Relaxed structures: TaSiC2

One point defect at a time was put into strained TaSiC2: Si vacancy (site 1 of 2); C-on-Si antisite (site 1 of 2); Si vacancy (site 2 of 2). The perfect cell has 32 atoms. Its lattice was held, and the atoms relaxed.

A neutral Si vacancy (site 1 of 2) in TaSiC2 (P3m1), under +1.5% of biaxial strain in the (0001) plane (on the ordered crystal's own axes), 32-atom cell, relaxed in PBE (VASP):
{"group": "P3m1", "cell": {"a": 6.539, "c": 10.913}, "sites": [["C", "1a", 0, 0, 0.7565], ["C", "1b", "1/3", "2/3", 0.521], ["C", "1b", "1/3", "2/3", 0.983], ["C", "1c", "2/3", "1/3", 0.2403], ["C", "3d", 0.0023, 0.5012, 0.75], ["C", "3d", 0.167, 0.3339, 0.2527], ["C", "3d", 0.3302, 0.1651, 0.9759], ["C", "3d", 0.3781, 0.1891, 0.5129], ["Si", "1b", "1/3", "2/3", 0.8031], ["Si", "3d", 0.0008, 0.5004, 0.5733], ["Si", "3d", 0.3271, 0.1635, 0.7958], ["Ta", "1b", "1/3", "2/3", 0.3244], ["Ta", "1c", "2/3", "1/3", 0.0524], ["Ta", "3d", 0.1643, 0.3286, 0.0612], ["Ta", "3d", 0.3414, 0.1707, 0.3251]]}

A neutral C-on-Si antisite (site 1 of 2) in TaSiC2 (P3m1), under +1.5% of biaxial strain in the (0001) plane (on the ordered crystal's own axes), 32-atom cell, relaxed in PBE (VASP):
{"group": "P3m1", "cell": {"a": 6.539, "c": 10.913}, "sites": [["C", "1a", 0, 0, 0.2514], ["C", "1b", "1/3", "2/3", 0.5835], ["C", "1b", "1/3", "2/3", 0.7325], ["C", "1c", "2/3", "1/3", 0.5191], ["C", "1c", "2/3", "1/3", 0.977], ["C", "3d", 0.0049, 0.5024, 0.2516], ["C", "3d", 0.167, 0.334, 0.9736], ["C", "3d", 0.1857, 0.3713, 0.5263], ["C", "3d", 0.3343, 0.1672, 0.7473], ["Si", "1c", "2/3", "1/3", 0.8008], ["Si", "3d", 0.1669, 0.3339, 0.7957], ["Si", "3d", 0.3407, 0.1703, 0.5696], ["Ta", "1a", 0, 0, 0.0574], ["Ta", "1c", "2/3", "1/3", 0.3188], ["Ta", "3d", 0.0016, 0.5008, 0.0589], ["Ta", "3d", 0.1665, 0.333, 0.3274]]}

A neutral Si vacancy (site 2 of 2) in TaSiC2 (P3m1), under +1.5% of biaxial strain in the (0001) plane (on the ordered crystal's own axes), 32-atom cell, relaxed in PBE (VASP):
{"group": "P3m1", "cell": {"a": 6.539, "c": 10.913}, "sites": [["C", "1a", 0, 0, 0.0186], ["C", "1a", 0, 0, 0.52], ["C", "1b", "1/3", "2/3", 0.2463], ["C", "1c", "2/3", "1/3", 0.7469], ["C", "3d", 0.0032, 0.5016, 0.9743], ["C", "3d", 0.1912, 0.3825, 0.7396], ["C", "3d", 0.3385, 0.1693, 0.254], ["C", "3d", 0.5018, 0.0036, 0.5171], ["Si", "1c", "2/3", "1/3", 0.5694], ["Si", "3d", 0.1673, 0.3346, 0.5692], ["Si", "3d", 0.5002, 0.0005, 0.8005], ["Ta", "1a", 0, 0, 0.3164], ["Ta", "1b", "1/3", "2/3", 0.0548], ["Ta", "3d", 0.004, 0.502, 0.3225], ["Ta", "3d", 0.3451, 0.1726, 0.0626]]}
